Relaxed structures: Ge3Si5

Biaxial strain was applied to Ge3Si5 in the (100) plane. Positive strain is tensile. Indices refer to the conventional cell of the ordered crystal (Amm2). On the cubic axes of the simpler crystal in which Si and Ge aren't told apart, (100) is of the type {110}. The atoms and the rest of the lattice relaxed, so that the only stress is the imposed one.

Ge3Si5 (Amm2), -2% biaxial strain in the (100) plane, relaxed in PBEsol:
{"group": "Amm2", "cell": {"a": 3.947, "b": 7.642, "c": 10.795}, "sites": [["Ge", "2a", 0, 0, 0.2545], ["Ge", "4d", 0, 0.2471, 0.6222], ["Si", "2a", 0, 0, 0.7536], ["Si", "2b", 0.5, 0, 0.377], ["Si", "2b", 0.5, 0, 0.8735], ["Si", "4e", 0.5, 0.2495, 0.9985]]}

Ge3Si5 (Amm2), -1% biaxial strain in the (100) plane, relaxed in PBEsol:
{"group": "Amm2", "cell": {"a": 3.924, "b": 7.72, "c": 10.905}, "sites": [["Ge", "2a", 0, 0, 0.2536], ["Ge", "4d", 0, 0.247, 0.6229], ["Si", "2a", 0, 0, 0.7531], ["Si", "2b", 0.5, 0, 0.3774], ["Si", "2b", 0.5, 0, 0.8742], ["Si", "4e", 0.5, 0.2498, 0.9979]]}

Ge3Si5 (Amm2), +1% biaxial strain in the (100) plane, relaxed in PBEsol:
{"group": "Amm2", "cell": {"a": 3.885, "b": 7.875, "c": 11.125}, "sites": [["Ge", "2a", 0, 0, 0.2523], ["Ge", "4d", 0, 0.2469, 0.624], ["Si", "2a", 0, 0, 0.7522], ["Si", "2b", 0.5, 0, 0.3782], ["Si", "2b", 0.5, 0, 0.8753], ["Si", "4e", 0.5, 0.2499, 0.497]]}

Ge3Si5 (Amm2), +2% biaxial strain in the (100) plane, relaxed in PBEsol:
{"group": "Amm2", "cell": {"a": 3.868, "b": 7.953, "c": 11.235}, "sites": [["Ge", "2a", 0, 0, 0.2518], ["Ge", "4d", 0, 0.2469, 0.6245], ["Si", "2a", 0, 0, 0.7518], ["Si", "2b", 0.5, 0, 0.3786], ["Si", "2b", 0.5, 0, 0.8757], ["Si", "4e", 0.5, 0.2498, 0.4966]]}

Ge3Si5 (Amm2), +2% biaxial strain in the (100) plane, other dimensions held, relaxed in PBEsol:
{"group": "Amm2", "cell": {"a": 3.903, "b": 7.953, "c": 11.235}, "sites": [["Ge", "2a", 0, 0, 0.2522], ["Ge", "4d", 0, 0.2469, 0.6242], ["Si", "2a", 0, 0, 0.7521], ["Si", "2b", 0.5, 0, 0.3783], ["Si", "2b", 0.5, 0, 0.8754], ["Si", "4e", 0.5, 0.2498, 0.4968]]}
